Relaxed structures: Lu6ZnInC2

Shear strain was applied to Lu6ZnInC2 between [001] and [110]. The strain is the decrease of the right angle between them, in hundredths of a radian. Only the atoms relaxed in the strained cells.

Lu6ZnInC2 (P4/mmm), +0.75% shear strain between [001] and [110], relaxed in PBEsol (VASP):
{"group": "C2/m", "cell": {"a": 6.646, "b": 6.646, "c": 9.424, "beta": 90.43}, "sites": [["C", "4i", 0.0004, 0.5, 0.7498], ["In", "2c", 0, 0, 0.5], ["Lu", "2b", 0, 0.5, 0], ["Lu", "2d", 0, 0.5, 0.5], ["Lu", "8j", 0.2496, 0.2499, 0.2477], ["Zn", "2a", 0, 0, 0]]}

Lu6ZnInC2 (P4/mmm), +1.5% shear strain between [001] and [110], relaxed in PBEsol (VASP):
{"group": "C2/m", "cell": {"a": 6.646, "b": 6.646, "c": 9.424, "beta": 90.86}, "sites": [["C", "4i", 0.0008, 0.5, 0.7499], ["In", "2c", 0, 0, 0.5], ["Lu", "2b", 0, 0.5, 0], ["Lu", "2d", 0, 0.5, 0.5], ["Lu", "8j", 0.2492, 0.2498, 0.2477], ["Zn", "2a", 0, 0, 0]]}

Lu6ZnInC2 (P4/mmm), +2.25% shear strain between [001] and [110], relaxed in PBEsol (VASP):
{"group": "C2/m", "cell": {"a": 6.646, "b": 6.646, "c": 9.424, "beta": 91.29}, "sites": [["C", "4i", 0.0012, 0.5, 0.7499], ["In", "2c", 0, 0, 0.5], ["Lu", "2b", 0, 0.5, 0], ["Lu", "2d", 0, 0.5, 0.5], ["Lu", "8j", 0.2488, 0.2497, 0.2477], ["Zn", "2a", 0, 0, 0]]}
